FeCu2Co2Pt4 (Cm)

FeCu2Co2Pt4 was built from Fe3Co2Pt4 (C2/m) by replacing 66.7% of the Fe by Cu in an ordered pattern.

How was it computed?
We optimised the atoms and lattice with plane-wave r2SCAN in VASP, keeping the symmetry. We then ran GAM (VASP) on the result. For comparison we relaxed it with PBEsol (VASP) and the machine-learned potential MACE-MPA-0.

Computing times, on virtual CPUs of a shared Intel Xeon server
Method | k-points | One run
r2SCAN (VASP) | 9×9×4 | not given
PBEsol (VASP) | 9×9×4 | not given
GAM (VASP) | 9×9×4 | not given
MACE-MPA-0 | n/a | under 1 s on 1 CPU
PBEsol+DMFT (w2dynamics) | 10×10×4 | 21 min on 16 CPUs
One run is the wall time to compute the 9-atom cell from scratch, at fixed geometry with those k-points, plus any analysis of its bands, orbitals and charges, which differs between methods. DMFT's k-points and times are for primitive cells, which can have fewer atoms, and one run covers its bands and all the iterations of its loop.

r2SCAN tends to overstate a metal's moments. GAM is a nonseparable gradient functional of the Minnesota family, made for molecules, including those with transition metals. The density of states is a broadened average over interpolated bands, and can be 20% or more from the value at the Fermi level itself. The spins were started parallel, and another order may lie lower.

Where are the atoms?
The crystal is monoclinic (Cm). Its primitive cell in extended XYZ format, in Å:
9
Lattice="4.1656 -1.897 0.0359 4.1656 1.897 0.0359 -2.3941 0 7.6097" pbc="T T T"
Cu 8.328 0 0.081
Cu 1.745 0 3.411
Fe 4.217 0 4.293
Co 0.851 0 5.898
Co 5.069 0 1.787
Pt -0.683 0 2.552
Pt 6.627 0 5.128
Pt 2.515 0 0.865
Pt 3.412 0 6.782

What does the calculation predict?
Property | r2SCAN | PBEsol | MACE-MPA-0 | GAM
Formation energy (eV/atom) | −0.164 | −0.077 | −0.095 | n/a
Spin moment per atom (μB) | 0.94 | 0.86 | n/a | 0.94
Volume per atom (Å³) | 13.40 | 12.96 | 13.57 | n/a
Bulk modulus (GPa) | n/a | n/a | 199 | n/a
Density of states within 0.4 eV of E_F (states/eV per atom) | 0.61 | 0.93 | n/a | 0.92

It has no band gap in r2SCAN, and the states at the Fermi level are mainly Co d and Pt d. Dynamical mean-field theory (PBEsol+DMFT in w2dynamics; U = 7.3 eV and J = 0.88 eV on Co d; U = 6.6 eV and J = 0.82 eV on Fe d) describes the paramagnet at 600 K. Such results depend on U and J. The paramagnet is a bad metal, in which d electrons of Fe scatter too strongly to form quasiparticles, so it has no mass enhancement. It has unscreened d moments of up to 2.7 μB.

What is known of its stability?
At 0 K, MACE-MPA-0 finds no imaginary vibration in a supercell of 72 atoms. Its r2SCAN energy of mixing from Fe3Co2Pt4 and Cu3Co2Pt4 in the C2/m structure is +10 meV/atom.